Relaxed structures: BiSbO4

Hydrostatic pressure was applied to BiSbO4. The atoms and the lattice relaxed at each pressure.

BiSbO4 (P-4m2), unstable to distortion according to a learned potential, relaxed in PBE (GPAW):
{"group": "P-4m2", "cell": {"a": 3.681, "c": 5.888}, "sites": [["Bi", "1a", 0, 0, 0], ["O", "2g", 0, 0.5, 0.3397], ["O", "2g", 0, 0.5, 0.7728], ["Sb", "1c", 0.5, 0.5, 0.5]]}

BiSbO4 (P-4m2), at 4 GPa, relaxed in PBE (GPAW):
{"group": "P-4m2", "cell": {"a": 3.652, "c": 5.772}, "sites": [["Bi", "1a", 0, 0, 0], ["O", "2g", 0, 0.5, 0.3315], ["O", "2g", 0, 0.5, 0.7646], ["Sb", "1c", 0.5, 0.5, 0.5]]}

BiSbO4 (P-4m2), at 8 GPa, relaxed in PBE (GPAW):
{"group": "P-4m2", "cell": {"a": 3.629, "c": 5.681}, "sites": [["Bi", "1a", 0, 0, 0], ["O", "2g", 0, 0.5, 0.3248], ["O", "2g", 0, 0.5, 0.7584], ["Sb", "1c", 0.5, 0.5, 0.5]]}

BiSbO4 (P-4m2), at 12 GPa, relaxed in PBE (GPAW):
{"group": "P-4m2", "cell": {"a": 3.607, "c": 5.615}, "sites": [["Bi", "1a", 0, 0, 0], ["O", "2g", 0, 0.5, 0.32], ["O", "2g", 0, 0.5, 0.754], ["Sb", "1c", 0.5, 0.5, 0.5]]}
